Relaxed structures: BiAlSb2S6

In BiAlSb2S6, every Bi atom was replaced by Sc, Ga or La. Each began in the structure of BiAlSb2S6, and the atoms and the lattice relaxed within its symmetry.

BiAlSb2S6 (R3m), relaxed in LDA (VASP):
{"group": "R3m", "cell": {"a": 3.775, "c": 53.394}, "sites": [["Al", "3a", 0, 0, 0.6993], ["Bi", "3a", 0, 0, 0.7979], ["S", "3a", 0, 0, 0.0047], ["S", "3a", 0, 0, 0.1022], ["S", "3a", 0, 0, 0.3849], ["S", "3a", 0, 0, 0.5011], ["S", "3a", 0, 0, 0.6097], ["S", "3a", 0, 0, 0.8956], ["Sb", "3a", 0, 0, 0.2012], ["Sb", "3a", 0, 0, 0.3035]]}

ScAlSb2S6 (R3m), relaxed in rVV10 (our DFT code):
{"group": "R3m", "cell": {"a": 3.793, "c": 54.695}, "sites": [["Al", "3a", 0, 0, 0.298], ["S", "3a", 0, 0, 0.1083], ["S", "3a", 0, 0, 0.3904], ["S", "3a", 0, 0, 0.505], ["S", "3a", 0, 0, 0.6128], ["S", "3a", 0, 0, 0.8909], ["S", "3a", 0, 0, 0.9939], ["Sb", "3a", 0, 0, 0.696], ["Sb", "3a", 0, 0, 0.8024], ["Sc", "3a", 0, 0, 0.2022]]}

ScAlSb2S6 (R3m), relaxed in HSE06+D3(BJ) (our DFT code):
{"group": "R3m", "cell": {"a": 3.694, "c": 53.121}, "sites": [["Al", "3a", 0, 0, 0.2985], ["S", "3a", 0, 0, 0.1079], ["S", "3a", 0, 0, 0.3903], ["S", "3a", 0, 0, 0.5043], ["S", "3a", 0, 0, 0.613], ["S", "3a", 0, 0, 0.8915], ["S", "3a", 0, 0, 0.9944], ["Sb", "3a", 0, 0, 0.6959], ["Sb", "3a", 0, 0, 0.8022], ["Sc", "3a", 0, 0, 0.202]]}

ScAlSb2S6 (R3m), relaxed in LDA (CP2K):
{"group": "R3m", "cell": {"a": 3.693, "c": 52.888}, "sites": [["Al", "3a", 0, 0, 0.2984], ["S", "3a", 0, 0, 0.107], ["S", "3a", 0, 0, 0.3916], ["S", "3a", 0, 0, 0.5047], ["S", "3a", 0, 0, 0.6124], ["S", "3a", 0, 0, 0.8913], ["S", "3a", 0, 0, 0.9942], ["Sb", "3a", 0, 0, 0.6964], ["Sb", "3a", 0, 0, 0.8021], ["Sc", "3a", 0, 0, 0.2018]]}

GaAlSb2S6 (R3m), unstable to distortion according to a learned potential, relaxed in r2SCAN+D3(BJ) (our DFT code):
{"group": "R3m", "cell": {"a": 3.683, "c": 54.458}, "sites": [["Al", "3a", 0, 0, 0.2981], ["Ga", "3a", 0, 0, 0.2022], ["S", "3a", 0, 0, 0.1102], ["S", "3a", 0, 0, 0.3897], ["S", "3a", 0, 0, 0.5055], ["S", "3a", 0, 0, 0.6123], ["S", "3a", 0, 0, 0.8884], ["S", "3a", 0, 0, 0.9933], ["Sb", "3a", 0, 0, 0.6954], ["Sb", "3a", 0, 0, 0.8047]]}

GaAlSb2S6 (R3m), unstable to distortion according to a learned potential, relaxed in rVV10 (our DFT code):
{"group": "R3m", "cell": {"a": 3.756, "c": 54.398}, "sites": [["Al", "3a", 0, 0, 0.2974], ["Ga", "3a", 0, 0, 0.2031], ["S", "3a", 0, 0, 0.109], ["S", "3a", 0, 0, 0.3908], ["S", "3a", 0, 0, 0.5054], ["S", "3a", 0, 0, 0.6115], ["S", "3a", 0, 0, 0.8898], ["S", "3a", 0, 0, 0.993], ["Sb", "3a", 0, 0, 0.6961], ["Sb", "3a", 0, 0, 0.804]]}

GaAlSb2S6 (R3m), unstable to distortion according to a learned potential, relaxed in HSE06+D3(BJ) (our DFT code):
{"group": "R3m", "cell": {"a": 3.649, "c": 52.92}, "sites": [["Al", "3a", 0, 0, 0.298], ["Ga", "3a", 0, 0, 0.2025], ["S", "3a", 0, 0, 0.1089], ["S", "3a", 0, 0, 0.391], ["S", "3a", 0, 0, 0.5052], ["S", "3a", 0, 0, 0.6116], ["S", "3a", 0, 0, 0.8892], ["S", "3a", 0, 0, 0.9936], ["Sb", "3a", 0, 0, 0.6961], ["Sb", "3a", 0, 0, 0.804]]}

GaAlSb2S6 (R3m), unstable to distortion according to a learned potential, relaxed in LDA (CP2K):
{"group": "R3m", "cell": {"a": 3.659, "c": 52.495}, "sites": [["Al", "3a", 0, 0, 0.2979], ["Ga", "3a", 0, 0, 0.2025], ["S", "3a", 0, 0, 0.1077], ["S", "3a", 0, 0, 0.3924], ["S", "3a", 0, 0, 0.5052], ["S", "3a", 0, 0, 0.6111], ["S", "3a", 0, 0, 0.8896], ["S", "3a", 0, 0, 0.9935], ["Sb", "3a", 0, 0, 0.6967], ["Sb", "3a", 0, 0, 0.8036]]}

LaAlSb2S6 (R3m), unstable to distortion according to a learned potential, relaxed in rVV10 (our DFT code):
{"group": "R3m", "cell": {"a": 3.945, "c": 54.941}, "sites": [["Al", "3a", 0, 0, 0.3005], ["La", "3a", 0, 0, 0.2024], ["S", "3a", 0, 0, 0.1051], ["S", "3a", 0, 0, 0.3893], ["S", "3a", 0, 0, 0.4994], ["S", "3a", 0, 0, 0.6166], ["S", "3a", 0, 0, 0.8963], ["S", "3a", 0, 0, 0.996], ["Sb", "3a", 0, 0, 0.6965], ["Sb", "3a", 0, 0, 0.7979]]}

LaAlSb2S6 (R3m), unstable to distortion according to a learned potential, relaxed in LDA (VASP):
{"group": "R3m", "cell": {"a": 3.84, "c": 53.372}, "sites": [["Al", "3a", 0, 0, 0.3014], ["La", "3a", 0, 0, 0.2022], ["S", "3a", 0, 0, 0.1041], ["S", "3a", 0, 0, 0.3896], ["S", "3a", 0, 0, 0.4986], ["S", "3a", 0, 0, 0.6169], ["S", "3a", 0, 0, 0.8969], ["S", "3a", 0, 0, 0.9964], ["Sb", "3a", 0, 0, 0.6963], ["Sb", "3a", 0, 0, 0.7976]]}

LaAlSb2S6 (R3m), unstable to distortion according to a learned potential, relaxed in HSE06+D3(BJ) (our DFT code):
{"group": "R3m", "cell": {"a": 3.833, "c": 53.509}, "sites": [["Al", "3a", 0, 0, 0.699], ["La", "3a", 0, 0, 0.7974], ["S", "3a", 0, 0, 0.0038], ["S", "3a", 0, 0, 0.1027], ["S", "3a", 0, 0, 0.3831], ["S", "3a", 0, 0, 0.5014], ["S", "3a", 0, 0, 0.6112], ["S", "3a", 0, 0, 0.8951], ["Sb", "3a", 0, 0, 0.2022], ["Sb", "3a", 0, 0, 0.304]]}
